Relaxed structures: Co5PdNi4

The amount of Fe in Co5PdNi4 was varied, by putting it in place of one Ni atom (site 2 of 4) in cells of 30 and 10 atoms. In each cell the atoms and the lattice relaxed.

Fe substituting for Ni (site 2 of 4) in Co5PdNi4 (P3m1), 8.33% Fe, spin-polarized, relaxed in PBEsol (VASP):
{"group": "P31m", "cell": {"a": 4.333, "c": 20.132}, "sites": [["Co", "1a", 0, 0, 0.4464], ["Co", "1a", 0, 0, 0.6434], ["Co", "2b", "1/3", "2/3", 0.4476], ["Co", "2b", "1/3", "2/3", 0.6435], ["Co", "3c", 0, 0.333, 0.9594], ["Co", "3c", 0, 0.3351, 0.1543], ["Co", "3c", 0, 0.3353, 0.3514], ["Fe", "1a", 0, 0, 0.2519], ["Ni", "1a", 0, 0, 0.0567], ["Ni", "2b", "1/3", "2/3", 0.0561], ["Ni", "2b", "1/3", "2/3", 0.2524], ["Ni", "3c", 0, 0.3329, 0.5456], ["Ni", "3c", 0, 0.3334, 0.7399], ["Pd", "1a", 0, 0, 0.8502], ["Pd", "2b", "1/3", "2/3", 0.8504]]}

Fe substituting for Ni (site 2 of 4) in Co5PdNi4 (P3m1), 25% Fe, spin-polarized, relaxed in PBEsol (VASP):
10
Lattice="2.5027 0 0 -1.2513 2.1674 0 0 0 20.23" pbc="T T T"
Ni 0 1.445 1.107
Co 1.251 0.722 3.077
Fe 0 1.445 5.107
Co 1.251 0.722 7.146
Co 0 1.445 9.085
Ni 1.251 0.722 11.058
Co 0 1.445 13.028
Ni 1.251 0.722 14.971
Pd 0 1.445 17.19
Co 1.251 0.722 19.381
